Relaxed structures: BaIrSiO6

Shear strain was applied to BaIrSiO6 between [0001] and [11-20]. The strain is the decrease of the right angle between them, in hundredths of a radian. Indices refer to the conventional cell of the ordered crystal (P312). Only the atoms relaxed in the strained cells.

BaIrSiO6 (P312), +2.25% shear strain between [0001] and [11-20], spin-polarized, relaxed in r2SCAN (VASP):
{"group": "C2", "cell": {"a": 4.993, "b": 8.648, "c": 5.799, "beta": 91.29}, "sites": [["Ba", "2a", 0, 0.9999, 0], ["Ir", "2b", 0, 0.6665, 0.5], ["O", "4c", 0.1151, 0.489, 0.3223], ["O", "4c", 0.1691, 0.1962, 0.3229], ["O", "4c", 0.203, 0.8149, 0.3232], ["Si", "2b", 0, 0.3334, 0.5]]}

BaIrSiO6 (P312), +2.25% shear strain between [0001] and [11-20], spin-polarized, relaxed in PBEsol (GPAW) (doubtful):
{"group": "C2", "cell": {"a": 4.996, "b": 8.653, "c": 5.746, "beta": 91.29}, "sites": [["Ba", "2a", 0, 0.9997, 0], ["Ir", "2b", 0, 0.6663, 0.5], ["O", "4c", 0.1069, 0.4908, 0.3184], ["O", "4c", 0.1768, 0.1997, 0.3188], ["O", "4c", 0.2046, 0.8098, 0.3191], ["Si", "2b", 0, 0.3335, 0.5]]}

BaIrSiO6 (P312), +4.5% shear strain between [0001] and [11-20], spin-polarized, relaxed in r2SCAN (VASP):
{"group": "C2", "cell": {"a": 4.994, "b": 8.648, "c": 5.8, "beta": 92.58}, "sites": [["Ba", "2a", 0, 0.9998, 0], ["Ir", "2b", 0, 0.6663, 0.5], ["O", "4c", 0.1109, 0.4891, 0.3218], ["O", "4c", 0.1647, 0.1964, 0.3229], ["O", "4c", 0.1988, 0.8147, 0.3234], ["Si", "2b", 0, 0.3335, 0.5]]}

BaIrSiO6 (P312), +4.5% shear strain between [0001] and [11-20], spin-polarized, relaxed in PBEsol (GPAW) (doubtful):
{"group": "C2", "cell": {"a": 4.997, "b": 8.653, "c": 5.747, "beta": 92.58}, "sites": [["Ba", "2a", 0, 0.9996, 0], ["Ir", "2b", 0, 0.666, 0.5], ["O", "4c", 0.1031, 0.4908, 0.318], ["O", "4c", 0.1727, 0.2, 0.3188], ["O", "4c", 0.2004, 0.8096, 0.3192], ["Si", "2b", 0, 0.3337, 0.5]]}

BaIrSiO6 (P312), +6.75% shear strain between [0001] and [11-20], spin-polarized, relaxed in r2SCAN (VASP):
{"group": "C2", "cell": {"a": 4.996, "b": 8.648, "c": 5.802, "beta": 93.87}, "sites": [["Ba", "2a", 0, 0.9999, 0], ["Ir", "2b", 0, 0.6661, 0.5], ["O", "4c", 0.1064, 0.4891, 0.3213], ["O", "4c", 0.1603, 0.1966, 0.323], ["O", "4c", 0.1946, 0.8145, 0.3236], ["Si", "2b", 0, 0.3335, 0.5]]}

BaIrSiO6 (P312), +6.75% shear strain between [0001] and [11-20], spin-polarized, relaxed in PBEsol (GPAW) (doubtful):
{"group": "C2", "cell": {"a": 4.999, "b": 8.653, "c": 5.749, "beta": 93.87}, "sites": [["Ba", "2a", 0, 0.9997, 0], ["Ir", "2b", 0, 0.6659, 0.5], ["O", "4c", 0.0983, 0.4908, 0.3173], ["O", "4c", 0.1687, 0.2005, 0.3187], ["O", "4c", 0.1965, 0.8091, 0.3191], ["Si", "2b", 0, 0.3338, 0.5]]}
